Relaxed structures: AlGaAs2

One point defect at a time was put into AlGaAs2: As vacancy (site 1 of 4); As vacancy (site 4 of 4). The perfect cell has 36 atoms. Its lattice was held, and the atoms relaxed.

A neutral As vacancy (site 1 of 4) in AlGaAs2 (Cm), 36-atom cell, relaxed in LDA (GPAW):
35
Lattice="-5.9581 3.4386 -6.5423 0.0011 6.8792 6.5423 5.9591 3.4405 -6.5422" pbc="T T T"
As -2.002 5.704 -10.645
As 1.966 5.727 -10.65
As -1.961 8.041 -7.504
As 0 11.437 -7.503
As -0.015 4.576 -7.371
As 1.962 8.044 -7.44
As -4.058 4.64 -7.223
As 4.017 4.612 -7.24
Al 1.956 5.743 -6.554
Ga -1.981 5.768 -6.57
Al -0.021 9.184 -6.576
As -0.012 2.299 -4.078
As 2.008 5.717 -4.096
As -1.997 5.754 -4.102
As -3.951 9.205 -4.109
As 0.017 9.163 -4.127
As 3.998 9.156 -4.09
Ga 4.187 4.653 -3.489
Al -4.036 4.619 -3.357
Al 1.995 8.018 -3.29
Ga -1.978 8.051 -3.277
Ga -0.018 11.446 -3.277
Ga 0.001 4.562 -3.181
As 1.966 8.036 -0.846
As -1.988 8.051 -0.829
As -0.005 4.534 -0.698
Al 2.026 5.743 -0.032
Ga -2.008 5.761 -0.006
Ga 3.983 9.13 -0.026
Al -4.004 9.157 -0.031
Al -0.004 9.175 0.013
Al -0.041 2.315 0.459
Ga 0.053 4.372 3.054
Ga -1.96 8.031 3.361
Al 1.941 8.054 3.375

A neutral As vacancy (site 4 of 4) in AlGaAs2 (Cm), 36-atom cell, spin-polarized, relaxed in LDA (GPAW):
35
Lattice="-5.9581 3.4386 -6.5423 0.0011 6.8792 6.5423 5.9591 3.4405 -6.5422" pbc="T T T"
As 2.031 5.726 -10.723
As 0.009 9.163 -10.652
As -1.985 5.728 -10.65
As -3.936 4.573 -7.385
As -0.031 4.572 -7.383
As 3.975 4.582 -7.377
As -1.985 8.034 -7.379
As 1.993 8.038 -7.378
As 0.045 11.437 -7.369
Al 1.99 5.72 -6.548
Ga -1.982 5.772 -6.488
Al -0.007 9.145 -6.509
As -0.04 2.284 -4.179
As 1.977 5.722 -4.11
As 3.969 9.165 -4.123
As -1.987 5.851 -3.996
As -3.925 9.145 -4.034
As -0.051 9.147 -4.032
Al -3.949 4.584 -3.294
Ga -0.028 4.583 -3.293
Ga 3.973 4.585 -3.29
Al 1.976 8.021 -3.287
Ga 0.026 11.47 -3.311
Ga -1.988 8.099 -2.81
As -0.008 4.6 -0.833
As 1.952 7.998 -0.83
Ga -1.987 5.897 -0.061
Al -3.829 9.101 -0.118
Al -0.131 9.104 -0.114
Al -0.001 2.281 -0.007
Al 1.993 5.705 0.032
Ga 3.979 9.176 -0.005
Al 1.966 8.028 3.232
Ga 0.004 4.585 3.257
Ga -1.985 8.002 3.273
